Relaxed structures: LaSc2NC2

In LaSc2NC2, every Sc atom was replaced by Y, In or Er. Each began in the structure of LaSc2NC2, and the atoms and the lattice relaxed within its symmetry.

LaSc2NC2 (P-3m1), relaxed in PBEsol (our DFT code):
{"group": "P-3m1", "cell": {"a": 3.359, "c": 8.619}, "sites": [["C", "2d", "1/3", "2/3", 0.7998], ["La", "1a", 0, 0, 0], ["N", "1b", 0, 0, 0.5], ["Sc", "2d", "1/3", "2/3", 0.3569]]}

LaSc2NC2 (P-3m1), relaxed in WC (SIESTA):
{"group": "P-3m1", "cell": {"a": 3.381, "c": 8.598}, "sites": [["C", "2d", "1/3", "2/3", 0.799], ["La", "1a", 0, 0, 0], ["N", "1b", 0, 0, 0.5], ["Sc", "2d", "1/3", "2/3", 0.3563]]}

LaY2NC2 (P-3m1), relaxed in HSE06 (our DFT code):
{"group": "P-3m1", "cell": {"a": 3.596, "c": 9.119}, "sites": [["C", "2d", "1/3", "2/3", 0.8182], ["La", "1a", 0, 0, 0], ["N", "1b", 0, 0, 0.5], ["Y", "2d", "1/3", "2/3", 0.3495]]}

LaIn2NC2 (P-3m1), unstable to distortion according to a learned potential, relaxed in r2SCAN (our DFT code):
{"group": "P-3m1", "cell": {"a": 3.587, "c": 8.196}, "sites": [["C", "2d", "1/3", "2/3", 0.809], ["In", "2d", "1/3", "2/3", 0.3373], ["La", "1a", 0, 0, 0], ["N", "1b", 0, 0, 0.5]]}

LaIn2NC2 (P-3m1), unstable to distortion according to a learned potential, relaxed in HSE06 (our DFT code):
{"group": "P-3m1", "cell": {"a": 3.584, "c": 8.139}, "sites": [["C", "2d", "1/3", "2/3", 0.8096], ["In", "2d", "1/3", "2/3", 0.3363], ["La", "1a", 0, 0, 0], ["N", "1b", 0, 0, 0.5]]}

LaIn2NC2 (P-3m1), unstable to distortion according to a learned potential, relaxed in WC (SIESTA):
{"group": "P-3m1", "cell": {"a": 3.608, "c": 8.116}, "sites": [["C", "2d", "1/3", "2/3", 0.8112], ["In", "2d", "1/3", "2/3", 0.336], ["La", "1a", 0, 0, 0], ["N", "1b", 0, 0, 0.5]]}

LaEr2NC2 (P-3m1), spin-polarized, relaxed in r2SCAN (our DFT code):
{"group": "P-3m1", "cell": {"a": 3.577, "c": 8.909}, "sites": [["C", "2d", "1/3", "2/3", 0.8126], ["Er", "2d", "1/3", "2/3", 0.3481], ["La", "1a", 0, 0, 0], ["N", "1b", 0, 0, 0.5]]}

LaEr2NC2 (P-3m1), spin-polarized, relaxed in HSE06 (our DFT code):
{"group": "P-3m1", "cell": {"a": 3.557, "c": 9.192}, "sites": [["C", "2d", "1/3", "2/3", 0.8128], ["Er", "2d", "1/3", "2/3", 0.3516], ["La", "1a", 0, 0, 0], ["N", "1b", 0, 0, 0.5]]}
